Relaxed structures: Sc2InAlN4

In Sc2InAlN4, one Sc atom in 8 was replaced by Ca, Cd or Hf. All runs used one cell of 32 atoms, in which the atoms and the lattice relaxed.

Sc2InAlN4 (Cmmm), relaxed in HSE06:
{"group": "Cmmm", "cell": {"a": 6.27, "b": 8.889, "c": 3.118}, "sites": [["Al", "2c", 0, 0.5, 0.5], ["In", "2d", 0, 0, 0.5], ["N", "4g", 0.2263, 0.5, 0], ["N", "4j", 0, 0.2583, 0.5], ["Sc", "4e", 0.25, 0.25, 0]]}

Ca substituting for Sc in Sc2InAlN4 (Cmmm), 1 in 8, relaxed in r2SCAN:
{"group": "C2/m", "cell": {"a": 10.942, "b": 12.571, "c": 6.319, "beta": 125.06}, "sites": [["Al", "8j", 0.2485, 0.1251, 0.4987], ["Ca", "2a", 0, 0, 0], ["In", "8j", 0.2481, 0.1248, 0.9991], ["N", "4i", 0.2408, 0.5, 0.7126], ["N", "4i", 0.2494, 0, 0.7263], ["N", "8j", 0.0078, 0.3758, 0.2552], ["N", "8j", 0.0104, 0.1307, 0.271], ["N", "8j", 0.2488, 0.2486, 0.2729], ["Sc", "2b", 0, 0.5, 0], ["Sc", "2c", 0, 0, 0.5], ["Sc", "2d", 0, 0.5, 0.5], ["Sc", "4g", 0, 0.2506, 0], ["Sc", "4h", 0, 0.2517, 0.5]]}

Ca substituting for Sc in Sc2InAlN4 (Cmmm), 1 in 8, relaxed in PBEsol:
{"group": "C2/m", "cell": {"a": 10.905, "b": 12.521, "c": 6.292, "beta": 125.04}, "sites": [["Al", "8j", 0.2486, 0.3749, 0.4991], ["Ca", "2b", 0, 0.5, 0], ["In", "8j", 0.248, 0.3753, 0.9991], ["N", "4i", 0.2408, 0, 0.712], ["N", "4i", 0.2494, 0.5, 0.7253], ["N", "8j", 0.008, 0.1242, 0.2554], ["N", "8j", 0.0104, 0.3693, 0.2709], ["N", "8j", 0.2488, 0.2513, 0.2736], ["Sc", "2a", 0, 0, 0], ["Sc", "2c", 0, 0, 0.5], ["Sc", "2d", 0, 0.5, 0.5], ["Sc", "4g", 0, 0.2492, 0], ["Sc", "4h", 0, 0.2482, 0.5]]}

Ca substituting for Sc in Sc2InAlN4 (Cmmm), 1 in 8, relaxed in HSE06:
{"group": "C2/m", "cell": {"a": 10.912, "b": 12.548, "c": 6.3, "beta": 125.06}, "sites": [["Al", "8j", 0.2485, 0.1251, 0.4987], ["Ca", "2a", 0, 0, 0], ["In", "8j", 0.2481, 0.1247, 0.9992], ["N", "4i", 0.2407, 0.5, 0.7134], ["N", "4i", 0.2494, 0, 0.7272], ["N", "8j", 0.0075, 0.3757, 0.2548], ["N", "8j", 0.0098, 0.1307, 0.2705], ["N", "8j", 0.2487, 0.2485, 0.2721], ["Sc", "2b", 0, 0.5, 0], ["Sc", "2c", 0, 0, 0.5], ["Sc", "2d", 0, 0.5, 0.5], ["Sc", "4g", 0, 0.2505, 0], ["Sc", "4h", 0, 0.2517, 0.5]]}

Cd substituting for Sc in Sc2InAlN4 (Cmmm), 1 in 8, relaxed in r2SCAN:
{"group": "C2/m", "cell": {"a": 10.918, "b": 12.556, "c": 6.307, "beta": 125.12}, "sites": [["Al", "8j", 0.2498, 0.1255, 0.5003], ["Cd", "2a", 0, 0, 0], ["In", "8j", 0.2495, 0.1251, 0.9986], ["N", "4i", 0.2428, 0.5, 0.7153], ["N", "4i", 0.2494, 0, 0.7284], ["N", "8j", 0.0092, 0.3757, 0.2573], ["N", "8j", 0.0117, 0.1304, 0.2727], ["N", "8j", 0.2488, 0.2477, 0.2715], ["Sc", "2b", 0, 0.5, 0], ["Sc", "2c", 0, 0, 0.5], ["Sc", "2d", 0, 0.5, 0.5], ["Sc", "4g", 0, 0.2473, 0], ["Sc", "4h", 0, 0.2518, 0.5]]}

Cd substituting for Sc in Sc2InAlN4 (Cmmm), 1 in 8, relaxed in PBEsol:
{"group": "C2/m", "cell": {"a": 10.891, "b": 12.504, "c": 6.281, "beta": 125.07}, "sites": [["Al", "8j", 0.2495, 0.1256, 0.5002], ["Cd", "2a", 0, 0, 0], ["In", "8j", 0.2497, 0.1251, 0.9985], ["N", "4i", 0.2429, 0.5, 0.7147], ["N", "4i", 0.2492, 0, 0.7276], ["N", "8j", 0.0093, 0.3758, 0.2575], ["N", "8j", 0.012, 0.1306, 0.2733], ["N", "8j", 0.2487, 0.2477, 0.2719], ["Sc", "2b", 0, 0.5, 0], ["Sc", "2c", 0, 0, 0.5], ["Sc", "2d", 0, 0.5, 0.5], ["Sc", "4g", 0, 0.2472, 0], ["Sc", "4h", 0, 0.2519, 0.5]]}

Hf substituting for Sc in Sc2InAlN4 (Cmmm), 1 in 8, relaxed in r2SCAN:
{"group": "C2/m", "cell": {"a": 10.915, "b": 12.509, "c": 6.296, "beta": 125.11}, "sites": [["Al", "8j", 0.2456, 0.3739, 0.4972], ["Hf", "2c", 0, 0, 0.5], ["In", "8j", 0.2469, 0.3742, 0.994], ["N", "4i", 0.2478, 0, 0.7245], ["N", "4i", 0.2496, 0.5, 0.7246], ["N", "8j", 0.0072, 0.1237, 0.2596], ["N", "8j", 0.0102, 0.3748, 0.2595], ["N", "8j", 0.2498, 0.2499, 0.2748], ["Sc", "2a", 0, 0, 0], ["Sc", "2b", 0, 0.5, 0], ["Sc", "2d", 0, 0.5, 0.5], ["Sc", "4g", 0, 0.2492, 0], ["Sc", "4h", 0, 0.25, 0.5]]}

Hf substituting for Sc in Sc2InAlN4 (Cmmm), 1 in 8, relaxed in PBEsol:
{"group": "C2/m", "cell": {"a": 10.882, "b": 12.462, "c": 6.269, "beta": 125.05}, "sites": [["Al", "8j", 0.2462, 0.1261, 0.4977], ["Hf", "2d", 0, 0.5, 0.5], ["In", "8j", 0.2468, 0.1258, 0.9939], ["N", "4i", 0.2478, 0.5, 0.724], ["N", "4i", 0.2498, 0, 0.7245], ["N", "8j", 0.0081, 0.3759, 0.2601], ["N", "8j", 0.0104, 0.1249, 0.2599], ["N", "8j", 0.2498, 0.25, 0.275], ["Sc", "2a", 0, 0, 0], ["Sc", "2b", 0, 0.5, 0], ["Sc", "2c", 0, 0, 0.5], ["Sc", "4g", 0, 0.251, 0], ["Sc", "4h", 0, 0.2502, 0.5]]}
